Relaxed structures: CuInTe2

The crystal structure of CuInTe2 was changed from I-42d to Pmn21, R3m or P-4m2. The composition was held, and the atoms and the lattice relaxed within each structure's symmetry.

CuInTe2 (I-42d), relaxed in r2SCAN+D3(BJ):
{"group": "I-42d", "cell": {"a": 6.196, "c": 12.408}, "sites": [["Cu", "4a", 0, 0, 0], ["In", "4b", 0, 0, 0.5], ["Te", "8d", 0.2159, 0.75, 0.125]]}

CuInTe2 (Pmn21), relaxed in r2SCAN+D3(BJ):
{"group": "Pmn2_1", "cell": {"a": 4.397, "b": 8.82, "c": 6.167}, "sites": [["Cu", "2a", 0, 0.1092, 0.9996], ["In", "2a", 0, 0.6457, 0.966], ["Te", "2a", 0, 0.3549, 0.7624], ["Te", "2a", 0, 0.8995, 0.7109]]}

CuInTe2 (R3m), relaxed in r2SCAN+D3(BJ):
{"group": "R3m", "cell": {"a": 4.365, "c": 21.599}, "sites": [["Cu", "3a", 0, 0, 0.0016], ["In", "3a", 0, 0, 0.483], ["Te", "3a", 0, 0, 0.3569], ["Te", "3a", 0, 0, 0.8787]]}
